Computed properties of TiWRuAg (P4mm)

TiWRuAg was derived from TiWRuCu (P4mm; itself made from TiCu by substitution) by replacing Cu by Ag.

VASP relaxed the cell in PBE, with PBE PAW potentials (Ti_sv, Ru_pv, Ag, W_sv), a 500 eV cutoff, Gaussian smearing of 0.1 eV. A copy was also relaxed with the machine-learned potential PET-OMat-S.

Computing times, on virtual CPUs of a shared server
Method | k-points | One run
PBE (VASP) | 12×12×6 | 62 s on 1 CPU
PET-OMat-S | n/a | under 1 s on 1 CPU
One run is the wall time to compute the 4-atom cell from scratch, at fixed geometry with those k-points, plus any analysis of its bands, orbitals and charges, which differs between methods.

The plasma energy is the unscreened one, from the bands' slopes on the Fermi surface, which was sampled on a fine grid of its own, and not on the k-mesh. It is not the plasmon's energy, which is shifted by transitions between bands. Among metals that have been measured, Drude fits to optical data mostly come within 10% of such values for simple and noble metals. They are up to about 40% lower for transition metals and their compounds, and lower still for strongly correlated ones. The mean over directions is a root mean square, and can be far from the value in any one direction: here the values in the basal plane and along c differ by a factor of up to 1.8. Spin-orbit coupling can matter with W: in tests on metals with 5d elements, it lowered the plasma energy by 5% typically and 17% at most. The product ρλ of resistivity and mean free path follows from the Fermi surface alone, which was sampled on a fine grid of its own, and not on the k-mesh. It assumes one mean free path λ for all electrons, and gives neither ρ nor λ by itself. The smaller it is, the less resistivity a thin film's or wire's surfaces add. As a guide to real films it is rough: among metals that have been measured, fits to resistivity against thickness match it for some, and are larger for most, at times tenfold. The mean over directions is a harmonic one, and can be far from the value in any one direction: here the values in the basal plane and along c differ by a factor of up to 3.7. Spin-orbit coupling can matter with W: in tests on W and Pt, it raised ρλ by 10 to 25%.

The crystal is tetragonal, P4mm (No. 99), with a = 3.106 Å, c = 6.737 Å. Its sites are Ti 1b (1/2, 1/2, 0.614); Ag 1a (0, 0, 0.873); Ru 1b (1/2, 1/2, 0.155); W 1a (0, 0, 0.358).

Method | Formation energy (eV/atom) | Volume per atom (Å³) | Drude plasma energy (mean over directions), in eV | Resistivity times mean free path, ρλ (mean over directions), in 10⁻¹⁶ Ω m²
PBE | 0.037 | 16.24 | 3.54 | 15.4
PET-OMat-S | 0.029 | 16.29 | n/a | n/a

It has no band gap in PBE, and the states at the Fermi level are mainly Ru d and Ti d.

At 0 K, PBE finds no imaginary vibration at the zone centre. In PBE it is unstable against its elements.